Computed properties of Nb2RhCo3 (R-3m)

This crystal was modelled from Nb2RuCo3 (R-3m; itself made from NbCo2 by substitution) by replacing Ru by Rh.

r2SCAN: meta-GGA DFT (VASP), gave the structure
PBEsol: plane-wave DFT (VASP), relaxed for itself
RPA@r2SCAN: random-phase approximation (VASP), at the r2SCAN geometry
MACE-MPA-0: machine-learned potential, relaxed for itself

Computing times, on virtual CPUs of a shared Intel Xeon server
Method | k-points | One run
r2SCAN (VASP) | 9×9×9 | not given
r2SCAN (GPAW) | 9×9×9 | 3.6 min on 8 CPUs
PBEsol (VASP) | 9×9×9 | not given
mBEEF (VASP) | 9×9×9 | not given
RPA@r2SCAN (VASP) | n/a | not given
MACE-MPA-0 | n/a | under 1 s on 1 CPU
One run is the wall time to compute the 6-atom cell from scratch, at fixed geometry with those k-points, plus any analysis of its bands, orbitals and charges, which differs between methods. The RPA's time for a cell covers about twenty starts of its program, on the primitive cell and several k-meshes, which count as one run.

A machine-learned potential finds that this structure, once disturbed, distorts and gains at least 9 meV per atom. The properties listed below are for a state with no moment on Co. The RPA's numerical error is about 5 meV per atom in a crystal with a clear gap and 15 in one without, or at times three times that, so it doesn't resolve smaller differences. Its formation energies count from magnetic elements whose own energies can be 0.1 to 0.2 eV per atom off. The density of states is a broadened average over interpolated bands, and can be 20% or more from the value at the Fermi level itself. A review of the runs doubts the density of states, as the average over energy may be far from the value at the Fermi level itself, and can even change the other way.

data_Nb2RhCo3
_symmetry_space_group_name_H-M 'R-3m'
_symmetry_Int_Tables_number 166
_cell_length_a 4.754
_cell_length_b 4.754
_cell_length_c 12.116
_cell_angle_alpha 90
_cell_angle_beta 90
_cell_angle_gamma 120
loop_
_atom_site_label
_atom_site_fract_x
_atom_site_fract_y
_atom_site_fract_z
Co1 0 0.5 0.5
Nb1 0 0 0.3807
Rh1 0 0 0

Method | Formation energy (eV/atom) | Volume per atom (Å³) | Bulk modulus (GPa) | Density of states at E_F (states/eV per atom)
r2SCAN | −0.058 | 13.17 | n/a | 1.48
PBEsol | −0.205 | 12.95 | n/a | 1.55
RPA@r2SCAN | −0.147 | n/a | n/a | n/a
MACE-MPA-0 | −0.179 | 13.45 | 232 | n/a

It has no band gap in r2SCAN, and the states at the Fermi level are mainly Co d and Nb d.

At 0 K, MACE-MPA-0 finds no imaginary vibration in a supercell of 48 atoms.